Relaxed structures: LaZn3Si2

One point defect at a time was put into LaZn3Si2: Si vacancy; La vacancy. The perfect cell has 36 atoms. Its lattice was held, and the atoms relaxed.

A neutral Si vacancy in LaZn3Si2 (P6/mmm), 36-atom cell, relaxed in PBEsol (Quantum ESPRESSO):
{"group": "R32", "cell": {"a": 9.604, "c": 23.733}, "sites": [["La", "9d", 0, 0.6665, 0], ["La", "9e", 0, 0.6615, 0.5], ["Si", "3a", 0, 0, 0], ["Si", "6c", 0, 0, 0.1649], ["Si", "6c", 0, 0, 0.332], ["Si", "9d", 0, 0.3386, 0], ["Si", "9e", 0, 0.3185, 0.5], ["Zn", "18f", 0.0006, 0.1598, 0.5828], ["Zn", "18f", 0.0007, 0.1677, 0.7518], ["Zn", "18f", 0.0012, 0.1695, 0.9174]]}

A neutral La vacancy in LaZn3Si2 (P6/mmm), 36-atom cell, relaxed in PBEsol (Quantum ESPRESSO):
{"group": "R-3m", "cell": {"a": 9.604, "c": 23.733}, "sites": [["La", "3b", 0, 0, 0.5], ["La", "6c", 0, 0, 0.1638], ["La", "6c", 0, 0, 0.3359], ["Si", "18f", 0, 0.3668, 0], ["Si", "18g", 0, 0.3652, 0.5], ["Zn", "18h", 0.0005, 0.5002, 0.7484], ["Zn", "18h", 0.001, 0.5005, 0.0926], ["Zn", "18h", 0.0168, 0.5084, 0.5941]]}
